Relaxed structures: HfTiV2Si4

Shear strain was applied to HfTiV2Si4 between [100] and [010]. The strain is the decrease of the right angle between them, in hundredths of a radian. Indices refer to the conventional cell of the ordered crystal (Pm). Only the atoms relaxed in the strained cells.

HfTiV2Si4 (Pm), +1.5% shear strain between [100] and [010], relaxed in PBEsol (VASP):
8
Lattice="4.9429 0.037 0.0011 0.0274 3.646 0 -0.0695 -0.0005 6.328" pbc="T T T"
Si 3.181 1.846 0.424
V 0.635 1.831 1.105
V 3.088 0.027 2.06
Si 0.754 3.649 2.789
Si 4.201 1.855 3.296
Ti 1.794 1.833 4.281
Hf 4.257 3.672 5.209
Si 1.692 0.018 6.153

HfTiV2Si4 (Pm), +3% shear strain between [100] and [010], relaxed in PBEsol (VASP):
8
Lattice="4.9429 0.0741 0.0011 0.0547 3.646 0 -0.0695 -0.0011 6.328" pbc="T T T"
Si 3.195 1.869 0.424
V 0.649 1.838 1.105
V 3.088 0.053 2.059
Si 0.782 3.651 2.789
Si 4.214 1.888 3.296
Ti 1.808 1.843 4.281
Hf 4.284 3.699 5.209
Si 1.692 0.035 6.152

HfTiV2Si4 (Pm), +4.5% shear strain between [100] and [010], relaxed in PBEsol (VASP):
8
Lattice="4.9429 0.1111 0.0011 0.0821 3.646 0 -0.0695 -0.0016 6.328" pbc="T T T"
Si 3.21 1.892 0.424
V 0.663 1.846 1.107
V 3.088 0.08 2.059
Si 0.81 3.654 2.789
Si 4.227 1.92 3.297
Ti 1.822 1.853 4.282
Hf 4.311 3.725 5.208
Si 1.692 0.053 6.151
